Tetragonal EuPdRhGe2 from first principles

The starting structure is that of LaPdRhGe2 (P4/nmm), with La replaced by Eu.

Method
VASP relaxed the atoms and the lattice in PBE+U, with PBE PAW potentials (Ge_d, Rh_pv, Pd, Eu), a 520 eV cutoff, Gaussian smearing of 0.1 eV, U = 6 eV on Eu f and 6×6×3 k-points along the computed cell's own vectors. The spins are collinear and spin–orbit coupling is left out, so no moment has an orbital part. An atom's moment is the part within a sphere round it, so the atoms' moments needn't add up to the cell's. In a test, a search of spin orders like the one below ended with antiparallel spins for three in four known antiferromagnets, and with parallel ones for seven in eight ferromagnets.

Computing times, on virtual CPUs of a shared Intel Xeon server
Method | k-points | Work | Runs | Total CPU time
PBE+U (VASP) | 6×6×3 | 1 cell of 10 atoms, relaxed | 13 | 42 h
A total includes any relaxation, mostly from another method's geometry, and further runs for band edges, spin states, other properties or references, whose cells and meshes can differ.

The PBE+U formation energy is against the pure elements, each relaxed by the same method, and has no fitted corrections. In a test on known compounds, such values lay typically 0.05 eV per atom from measured enthalpies, and over 0.18 in one case of ten. It doesn't show whether the crystal is stable against other compounds.

Structure
The crystal is tetragonal, P4/nmm (No. 129, origin choice 1), with a = 4.297 Å, c = 10.519 Å. These and the sites are of the conventional cell, and the computed one has 10 atoms.

Element | Site | Position | Spin moment in PBE+U (μB)
Ge | 2b | 0, 0, 1/2 | −0.01
Ge | 2c | 1/2, 0, 0.1205 | 0.00
Rh | 2a | 0, 0, 0 | −0.01
Pd | 2c | 1/2, 0, 0.3649 | −0.01
Eu | 2c | 0, 1/2, 0.2516 | 6.71

Results
Property | Method and value
Net spin moment of the 10-atom cell | PBE+U gives 14.13 μB
Formation energy | PBE+U gives −0.729 eV/atom
Volume | PBE+U gives 19.42 Å³ per atom

In PBE+U the state given has parallel spins, and no gap or one of under 0.1 eV. Its spins started with sizes of 7 μB on Eu. The crystal was first relaxed from a start with parallel spins, and two other patterns of signs were then tried at that geometry. The first state is the one given. The nearest other had antiparallel spins that cancel, and lay 1 meV per atom of Eu above it. So small a difference leaves the true order open. The relaxation kept the symmetry of the atoms and their starting spins. Any distortions of under 0.02 Å were then averaged out.